Relaxed structures: Pd5In

In Pd5In, a fraction x of the In atoms was replaced by Cd. Every composition used one cell of 12 atoms with 2 of these sites, and the atoms and the lattice relaxed.

Pd5In (P2/m), relaxed in r2SCAN (our DFT code):
{"group": "P2/m", "cell": {"a": 3.954, "b": 4.014, "c": 6.215, "beta": 108.53}, "sites": [["In", "1e", 0.5, 0.5, 0], ["Pd", "1a", 0, 0, 0], ["Pd", "2m", 0.332, 0, 0.6642], ["Pd", "2n", 0.168, 0.5, 0.3358]]}

Pd5In (started in P2/m), relaxed in PBEsol (our DFT code) (doubtful: it relaxed to a cell whose proportions differ from the given one's by over 8%):
{"group": "Cmmm", "cell": {"a": 3.923, "b": 11.732, "c": 3.972}, "sites": [["In", "2c", 0, 0.5, 0.5], ["Pd", "2a", 0, 0, 0], ["Pd", "4i", 0, 0.3316, 0], ["Pd", "4j", 0, 0.1684, 0.5]]}

Pd5In (P2/m), relaxed in OFR2 (VASP):
{"group": "P2/m", "cell": {"a": 3.93, "b": 3.983, "c": 6.188, "beta": 108.51}, "sites": [["In", "1e", 0.5, 0.5, 0], ["Pd", "1a", 0, 0, 0], ["Pd", "2m", 0.3317, 0, 0.6633], ["Pd", "2n", 0.1681, 0.5, 0.3364]]}

Pd5In (P2/m), relaxed in HSEsol (our DFT code):
{"group": "P2/m", "cell": {"a": 3.913, "b": 3.995, "c": 6.117, "beta": 108.61}, "sites": [["In", "1e", 0.5, 0.5, 0], ["Pd", "1a", 0, 0, 0], ["Pd", "2m", 0.3322, 0, 0.6648], ["Pd", "2n", 0.1678, 0.5, 0.3354]]}

Pd5In (P2/m), relaxed in HSE06 (our DFT code):
{"group": "P2/m", "cell": {"a": 3.96, "b": 4.042, "c": 6.181, "beta": 108.64}, "sites": [["In", "1e", 0.5, 0.5, 0], ["Pd", "1a", 0, 0, 0], ["Pd", "2m", 0.3325, 0, 0.6653], ["Pd", "2n", 0.1676, 0.5, 0.335]]}

Pd10CdIn (C2/m), relaxed in PBEsol (our DFT code) (doubtful: it relaxed to a cell whose proportions differ from the given one's by over 8%):
{"group": "C2/m", "cell": {"a": 7.771, "b": 7.903, "c": 6.241, "beta": 108.07}, "sites": [["Cd", "2a", 0, 0, 0], ["In", "2b", 0, 0.5, 0], ["Pd", "4e", 0.25, 0.25, 0], ["Pd", "4i", 0.1653, 0.5, 0.6634], ["Pd", "4i", 0.1662, 0, 0.6624], ["Pd", "8j", 0.0844, 0.2502, 0.3374]]}

Pd10CdIn (C2/m), relaxed in OFR2 (VASP):
{"group": "C2/m", "cell": {"a": 7.78, "b": 7.918, "c": 6.257, "beta": 108.04}, "sites": [["Cd", "2a", 0, 0, 0], ["In", "2b", 0, 0.5, 0], ["Pd", "4e", 0.25, 0.25, 0], ["Pd", "4i", 0.1651, 0.5, 0.6636], ["Pd", "4i", 0.1663, 0, 0.6621], ["Pd", "8j", 0.0844, 0.2503, 0.3374]]}

Pd10CdIn (C2/m), relaxed in HSEsol (our DFT code):
{"group": "C2/m", "cell": {"a": 7.694, "b": 7.85, "c": 6.285, "beta": 107.76}, "sites": [["Cd", "2a", 0, 0, 0], ["In", "2b", 0, 0.5, 0], ["Pd", "4e", 0.25, 0.25, 0], ["Pd", "4i", 0.1651, 0.5, 0.6642], ["Pd", "4i", 0.1665, 0, 0.6628], ["Pd", "8j", 0.0841, 0.2504, 0.3358]]}

Pd10CdIn (C2/m), relaxed in HSE06 (our DFT code):
{"group": "C2/m", "cell": {"a": 7.786, "b": 7.93, "c": 6.367, "beta": 107.77}, "sites": [["Cd", "2a", 0, 0, 0], ["In", "2b", 0, 0.5, 0], ["Pd", "4e", 0.25, 0.25, 0], ["Pd", "4i", 0.165, 0.5, 0.6646], ["Pd", "4i", 0.1668, 0, 0.6629], ["Pd", "8j", 0.0839, 0.2505, 0.3354]]}

Pd5Cd (P2/m), relaxed in r2SCAN (our DFT code):
{"group": "P2/m", "cell": {"a": 3.877, "b": 3.988, "c": 6.324, "beta": 107.83}, "sites": [["Cd", "1e", 0.5, 0.5, 0], ["Pd", "1a", 0, 0, 0], ["Pd", "2m", 0.3314, 0, 0.6631], ["Pd", "2n", 0.1685, 0.5, 0.3368]]}

Pd5Cd (P2/m), relaxed in PBEsol (our DFT code) (doubtful: it relaxed to a cell whose proportions differ from the given one's by over 8%):
{"group": "P2/m", "cell": {"a": 3.867, "b": 3.941, "c": 6.26, "beta": 107.96}, "sites": [["Cd", "1e", 0.5, 0.5, 0], ["Pd", "1a", 0, 0, 0], ["Pd", "2m", 0.3312, 0, 0.6622], ["Pd", "2n", 0.1684, 0.5, 0.337]]}

Pd5Cd (started in P2/m), relaxed in OFR2 (VASP):
{"group": "Cmmm", "cell": {"a": 3.872, "b": 11.947, "c": 3.953}, "sites": [["Cd", "2c", 0, 0.5, 0.5], ["Pd", "2a", 0, 0, 0], ["Pd", "4i", 0, 0.331, 0], ["Pd", "4j", 0, 0.1686, 0.5]]}

Pd5Cd (P2/m), relaxed in HSEsol (our DFT code):
{"group": "P2/m", "cell": {"a": 3.797, "b": 3.963, "c": 6.284, "beta": 107.53}, "sites": [["Cd", "1e", 0.5, 0.5, 0], ["Pd", "1a", 0, 0, 0], ["Pd", "2m", 0.3318, 0, 0.6641], ["Pd", "2n", 0.1686, 0.5, 0.337]]}

Pd5Cd (P2/m), relaxed in HSE06 (our DFT code):
{"group": "P2/m", "cell": {"a": 3.836, "b": 4.015, "c": 6.362, "beta": 107.5}, "sites": [["Cd", "1e", 0.5, 0.5, 0], ["Pd", "1a", 0, 0, 0], ["Pd", "2m", 0.3319, 0, 0.6643], ["Pd", "2n", 0.1686, 0.5, 0.337]]}
